Relaxed structures: GaTa

In GaTa, every Ga atom was replaced by V, Cr or Nb. Each began in the structure of GaTa, and the atoms and the lattice relaxed within its symmetry.

GaTa (Cmmm), relaxed in PBEsol (GPAW):
{"group": "Cmmm", "cell": {"a": 3.559, "b": 4.369, "c": 4.186}, "sites": [["Ga", "2b", 0, 0.5, 0], ["Ta", "2d", 0, 0, 0.5]]}

VTa (Cmmm), relaxed in PBE (VASP):
{"group": "Cmmm", "cell": {"a": 3.213, "b": 4.602, "c": 4.348}, "sites": [["Ta", "2d", 0, 0, 0.5], ["V", "2b", 0, 0.5, 0]]}

VTa (Cmmm), relaxed in PBEsol (GPAW):
{"group": "Cmmm", "cell": {"a": 3.179, "b": 4.547, "c": 4.309}, "sites": [["Ta", "2d", 0, 0, 0.5], ["V", "2b", 0, 0.5, 0]]}

CrTa (Cmmm), relaxed in PBEsol (GPAW):
{"group": "Cmmm", "cell": {"a": 3.118, "b": 4.521, "c": 4.139}, "sites": [["Cr", "2b", 0, 0.5, 0], ["Ta", "2d", 0, 0, 0.5]]}

CrTa (Cmmm), relaxed in r2SCAN (GPAW):
{"group": "Cmmm", "cell": {"a": 3.141, "b": 4.573, "c": 4.149}, "sites": [["Cr", "2b", 0, 0.5, 0], ["Ta", "2d", 0, 0, 0.5]]}

CrTa (Cmmm), held on the lattice of GaTa, spin-polarized, relaxed in PBE (VASP):
{"group": "Cmmm", "cell": {"a": 3.584, "b": 4.424, "c": 4.228}, "sites": [["Cr", "2b", 0, 0.5, 0], ["Ta", "2d", 0, 0, 0.5]]}

CrTa (Cmmm), held on the lattice of GaTa, spin-polarized, relaxed in PBEsol (GPAW):
{"group": "Cmmm", "cell": {"a": 3.559, "b": 4.368, "c": 4.187}, "sites": [["Cr", "2b", 0, 0.5, 0], ["Ta", "2d", 0, 0, 0.5]]}
